Crystal record: MnPtCo2Ni4B8 (Cm)

MnPtCo2Ni4B8 was built from FeCoNi2B4 (Pm; itself made from FeB by substitution) by replacing Fe by Pt, then replacing 50% of the Pt by Mn in an ordered pattern.

How was it computed?
The geometry is from r2SCAN (VASP, 520 eV cutoff) under symmetry constraints. Values from PBEsol (VASP) and the machine-learned potential MACE-MPA-0 follow a separate relaxation.

Computing times, on virtual CPUs of a shared Intel Xeon server
Method | k-points | One run
r2SCAN (VASP) | 7×7×7 | not given
r2SCAN (GPAW) | 7×7×7 | 19 min on 8 CPUs
PBEsol (VASP) | 7×7×7 | not given
LAK (VASP) | 7×7×7 | not given
MACE-MPA-0 | n/a | under 1 s on 1 CPU
One run is the wall time to compute the 16-atom cell from scratch, at fixed geometry with those k-points, plus any analysis of its bands, orbitals and charges, which differs between methods.

The properties listed below are for a state with no moment on Co, Mn or Ni. The formation energy's elemental references include antiferromagnetic fcc Mn. The density of states is a broadened average over interpolated bands, and can be 20% or more from the value at the Fermi level itself.

Where are the atoms?
The crystal is monoclinic, Cm (No. 8), with a = 7.901 Å, b = 6.025 Å, c = 6.776 Å, β = 125.6°. Its sites are B 4b (0.072, 0.257, 0.027), 2a (0.425, 0, 0.967), 2a (0.912, 0, 0.949), 2a (0.035, 0, 0.470), 2a (0.567, 0, 0.480), 4b (0.463, 0.253, 0.539); Mn 2a (0.719, 0, 0.317); Pt 2a (0.220, 0, 0.326); Co 4b (0.284, 0.250, 0.691); Ni 4b (0.390, 0.249, 0.164), 2a (0.099, 0, 0.822), 2a (0.605, 0, 0.826).

What is known of its stability?
At 0 K, MACE-MPA-0 finds no imaginary vibration in a supercell of 64 atoms.

What does the calculation predict?
Formation energy (eV/atom): r2SCAN gives −0.210, PBEsol gives −0.328, MACE-MPA-0 gives −0.231
Volume per atom (Å³): r2SCAN gives 8.20, PBEsol gives 8.13, MACE-MPA-0 gives 8.30
Bulk modulus (GPa): MACE-MPA-0 gives 242
Density of states within 0.4 eV of E_F (states/eV per atom): r2SCAN gives 0.39, PBEsol gives 0.42

It has no band gap in r2SCAN, and the states at the Fermi level are mainly Ni d and Co d.